Relaxed structures: SrYAu2Zn2

In SrYAu2Zn2, a fraction x of the Sr atoms was replaced by Ca. Every composition used one cell of 12 atoms with 2 of these sites, and the atoms and the lattice relaxed.

SrYAu2Zn2 (C2/m), relaxed in SG4 (VASP):
{"group": "C2/m", "cell": {"a": 7.835, "b": 4.532, "c": 7.524, "beta": 90.03}, "sites": [["Au", "4i", 0.167, 0.5, 0.2924], ["Sr", "2a", 0, 0, 0], ["Y", "2c", 0, 0, 0.5], ["Zn", "4i", 0.1669, 0.5, 0.71]]}

SrCaY2Au4Zn4 (C2/m), relaxed in SG4 (VASP):
{"group": "C2/m", "cell": {"a": 16.673, "b": 4.511, "c": 7.786, "beta": 117.68}, "sites": [["Au", "4i", 0.1411, 0.5, 0.3078], ["Au", "4i", 0.1427, 0, 0.8105], ["Ca", "2a", 0, 0, 0], ["Sr", "2d", 0, 0.5, 0.5], ["Y", "4i", 0.2484, 0, 0.2455], ["Zn", "4i", 0.1364, 0.5, 0.9711], ["Zn", "4i", 0.1435, 0, 0.4753]]}

SrCaY2Au4Zn4 (C2/m), relaxed in HSEsol (our DFT code):
{"group": "C2/m", "cell": {"a": 16.848, "b": 4.519, "c": 7.773, "beta": 117.24}, "sites": [["Au", "4i", 0.1411, 0.5, 0.3084], ["Au", "4i", 0.1426, 0, 0.8107], ["Ca", "2a", 0, 0, 0], ["Sr", "2d", 0, 0.5, 0.5], ["Y", "4i", 0.248, 0, 0.2447], ["Zn", "4i", 0.1359, 0.5, 0.9704], ["Zn", "4i", 0.1429, 0, 0.4747]]}

SrCaY2Au4Zn4 (C2/m), relaxed in HSE06 (our DFT code):
{"group": "C2/m", "cell": {"a": 17.077, "b": 4.568, "c": 7.863, "beta": 117.19}, "sites": [["Au", "4i", 0.141, 0.5, 0.3083], ["Au", "4i", 0.1426, 0, 0.8108], ["Ca", "2a", 0, 0, 0], ["Sr", "2d", 0, 0.5, 0.5], ["Y", "4i", 0.2479, 0, 0.2446], ["Zn", "4i", 0.1357, 0.5, 0.9702], ["Zn", "4i", 0.1427, 0, 0.4745]]}

CaYAu2Zn2 (C2/m), relaxed in PBEsol (our DFT code):
{"group": "C2/m", "cell": {"a": 7.721, "b": 4.492, "c": 7.198, "beta": 90.02}, "sites": [["Au", "4i", 0.1674, 0.5, 0.2711], ["Ca", "2a", 0, 0, 0], ["Y", "2c", 0, 0, 0.5], ["Zn", "4i", 0.1673, 0.5, 0.7341]]}

CaYAu2Zn2 (C2/m), relaxed in r2SCAN (our DFT code):
{"group": "C2/m", "cell": {"a": 7.74, "b": 4.511, "c": 7.372, "beta": 90.03}, "sites": [["Au", "4i", 0.1676, 0.5, 0.7293], ["Ca", "2a", 0, 0, 0], ["Y", "2c", 0, 0, 0.5], ["Zn", "4i", 0.1673, 0.5, 0.2648]]}

CaYAu2Zn2 (C2/m), relaxed in HSEsol (our DFT code):
{"group": "C2/m", "cell": {"a": 7.741, "b": 4.509, "c": 7.277, "beta": 90.0}, "sites": [["Au", "4i", 0.1677, 0.5, 0.2731], ["Ca", "2a", 0, 0, 0], ["Y", "2c", 0, 0, 0.5], ["Zn", "4i", 0.1674, 0.5, 0.733]]}

CaYAu2Zn2 (C2/m), relaxed in HSE06 (our DFT code):
{"group": "C2/m", "cell": {"a": 7.827, "b": 4.556, "c": 7.387, "beta": 90.0}, "sites": [["Au", "4i", 0.1676, 0.5, 0.2735], ["Ca", "2a", 0, 0, 0], ["Y", "2c", 0, 0, 0.5], ["Zn", "4i", 0.1674, 0.5, 0.7329]]}
